Relaxed structures: Ca3SnO

The amount of Na in Ca3SnO was varied, by putting it in place of one Ca atom in cells of 35, 20 and 10 atoms. In each cell the atoms and the lattice relaxed.

Ca3SnO (Pm-3m), relaxed in SCAN+rVV10 (VASP):
{"group": "Pm-3m", "cell": {"a": 4.808}, "sites": [["Ca", "3c", 0, 0.5, 0.5], ["O", "1b", 0.5, 0.5, 0.5], ["Sn", "1a", 0, 0, 0]]}

Na substituting for Ca in Ca3SnO (Pm-3m), 4.76% Na, relaxed in r2SCAN (our DFT code):
35
Lattice="4.8059 4.8151 4.8174 9.6094 -0.0003 -4.8148 -4.8044 9.6277 0.0011" pbc="T T T"
Ca 4.792 2.416 -2.38
O 7.119 2.412 -2.401
Na 9.61 2.407 -2.406
Ca 7.268 4.779 -2.406
O 2.408 7.225 -2.414
Ca 4.804 7.191 -2.425
O 7.208 7.221 -2.406
Ca 9.611 7.251 -2.387
Ca 2.461 9.663 -2.413
Ca 7.147 9.663 -2.405
Ca 2.34 2.408 0.039
Ca 7.271 2.407 -0.037
Sn -0.001 4.849 -0.021
Sn 4.801 4.812 -0.005
Sn 9.611 4.848 0.035
Ca -2.394 7.222 0.003
Ca 2.403 7.221 0.002
Ca 7.2 7.22 0.001
Ca 12.053 7.218 0.043
Sn 0.005 9.631 0.008
Sn 4.807 9.594 0.024
Sn 9.611 9.629 0.003
Ca 7.169 12.039 -0.037
Ca 2.345 4.779 2.416
Ca 7.208 4.815 2.41
O 2.398 7.218 2.417
Ca 4.79 7.192 2.41
O 7.185 7.22 2.42
Ca 2.427 9.632 2.411
Ca 7.185 9.626 2.409
O -2.314 12.03 2.404
Ca 0.014 12.027 2.384
O 2.426 12.038 2.4
Ca 4.821 12.065 2.41
Sn 0 14.409 4.786

Na substituting for Ca in Ca3SnO (Pm-3m), 4.76% Na, relaxed in PBEsol (our DFT code):
35
Lattice="4.7681 4.7737 4.7753 9.534 -0.0004 -4.7726 -4.7669 9.5449 0.0012" pbc="T T T"
Ca 4.752 2.396 -2.36
O 7.057 2.392 -2.38
Na 9.534 2.386 -2.385
Ca 7.207 4.74 -2.385
Ca 4.766 7.131 -2.402
O 2.389 7.164 -2.393
O 7.151 7.159 -2.385
Ca 9.536 7.187 -2.367
Ca 2.437 9.579 -2.391
Ca 7.095 9.577 -2.384
Ca 2.325 2.387 0.037
Ca 7.21 2.386 -0.035
Sn -0.001 4.808 -0.022
Sn 4.763 4.77 -0.004
Sn 9.536 4.808 0.036
Ca -2.375 7.16 0.002
Ca 2.384 7.159 0.002
Ca 7.143 7.158 0.001
Ca 11.955 7.156 0.041
Sn 0.005 9.548 0.008
Sn 4.769 9.51 0.025
Sn 9.535 9.546 0.003
Ca 7.115 11.935 -0.035
Ca 2.331 4.739 2.395
Ca 7.151 4.773 2.389
Ca 4.753 7.131 2.391
O 2.379 7.154 2.397
O 7.128 7.158 2.4
Ca 2.408 9.548 2.39
Ca 7.128 9.544 2.389
O -2.289 11.926 2.383
Ca 0.016 11.922 2.363
O 2.408 11.933 2.379
Ca 4.783 11.961 2.388
Sn 0 14.284 4.743

Na substituting for Ca in Ca3SnO (Pm-3m), 8.33% Na, relaxed in r2SCAN (our DFT code):
{"group": "I4/mmm", "cell": {"a": 9.624, "c": 9.599}, "sites": [["Ca", "2a", 0, 0, 0], ["Ca", "4c", 0, 0.5, 0], ["Ca", "16n", 0, 0.2466, 0.255], ["Na", "2b", 0, 0, 0.5], ["O", "4d", 0, 0.5, 0.25], ["O", "4e", 0, 0, 0.2425], ["Sn", "8h", 0.2475, 0.2475, 0]]}

Na substituting for Ca in Ca3SnO (Pm-3m), 8.33% Na, relaxed in PBEsol (our DFT code):
{"group": "I4/mmm", "cell": {"a": 9.542, "c": 9.526}, "sites": [["Ca", "2a", 0, 0, 0], ["Ca", "4c", 0, 0.5, 0], ["Ca", "16n", 0, 0.2468, 0.2548], ["Na", "2b", 0, 0, 0.5], ["O", "4d", 0, 0.5, 0.25], ["O", "4e", 0, 0, 0.2421], ["Sn", "8h", 0.2473, 0.2473, 0]]}

Na substituting for Ca in Ca3SnO (Pm-3m), 8.33% Na, relaxed in HSE06 (our DFT code):
{"group": "I4/mmm", "cell": {"a": 9.641, "c": 9.622}, "sites": [["Ca", "2a", 0, 0, 0], ["Ca", "4c", 0, 0.5, 0], ["Ca", "16n", 0, 0.2465, 0.2548], ["Na", "2b", 0, 0, 0.5], ["O", "4d", 0, 0.5, 0.25], ["O", "4e", 0, 0, 0.2417], ["Sn", "8h", 0.2477, 0.2477, 0]]}

Na substituting for Ca in Ca3SnO (Pm-3m), 16.7% Na, relaxed in r2SCAN (our DFT code):
{"group": "I4/mmm", "cell": {"a": 6.745, "c": 9.765}, "sites": [["Ca", "2b", 0, 0, 0.5], ["Ca", "8f", 0.25, 0.25, 0.25], ["Na", "2a", 0, 0, 0], ["O", "4e", 0, 0, 0.2619], ["Sn", "4c", 0, 0.5, 0]]}

Na substituting for Ca in Ca3SnO (Pm-3m), 16.7% Na, relaxed in PBEsol (our DFT code):
{"group": "I4/mmm", "cell": {"a": 6.691, "c": 9.691}, "sites": [["Ca", "2b", 0, 0, 0.5], ["Ca", "8f", 0.25, 0.25, 0.25], ["Na", "2a", 0, 0, 0], ["O", "4e", 0, 0, 0.2622], ["Sn", "4c", 0, 0.5, 0]]}

Na substituting for Ca in Ca3SnO (Pm-3m), 16.7% Na, relaxed in LDA (VASP):
{"group": "I4/mmm", "cell": {"a": 6.601, "c": 9.562}, "sites": [["Ca", "2b", 0, 0, 0.5], ["Ca", "8f", 0.25, 0.25, 0.25], ["Na", "2a", 0, 0, 0], ["O", "4e", 0, 0, 0.2614], ["Sn", "4c", 0, 0.5, 0]]}

Na substituting for Ca in Ca3SnO (Pm-3m), 16.7% Na, relaxed in r2SCAN+D3(BJ) (our DFT code):
{"group": "I4/mmm", "cell": {"a": 6.706, "c": 9.688}, "sites": [["Ca", "2b", 0, 0, 0.5], ["Ca", "8f", 0.25, 0.25, 0.25], ["Na", "2a", 0, 0, 0], ["O", "4e", 0, 0, 0.261], ["Sn", "4c", 0, 0.5, 0]]}

Na substituting for Ca in Ca3SnO (Pm-3m), 16.7% Na, relaxed in SCAN+rVV10 (VASP):
{"group": "I4/mmm", "cell": {"a": 6.729, "c": 9.724}, "sites": [["Ca", "2b", 0, 0, 0.5], ["Ca", "8f", 0.25, 0.25, 0.25], ["Na", "2a", 0, 0, 0], ["O", "4e", 0, 0, 0.2609], ["Sn", "4c", 0, 0.5, 0]]}

Na substituting for Ca in Ca3SnO (Pm-3m), 16.7% Na, relaxed in HSE06 (our DFT code):
{"group": "I4/mmm", "cell": {"a": 6.753, "c": 9.817}, "sites": [["Ca", "2b", 0, 0, 0.5], ["Ca", "8f", 0.25, 0.25, 0.25], ["Na", "2a", 0, 0, 0], ["O", "4e", 0, 0, 0.263], ["Sn", "4c", 0, 0.5, 0]]}
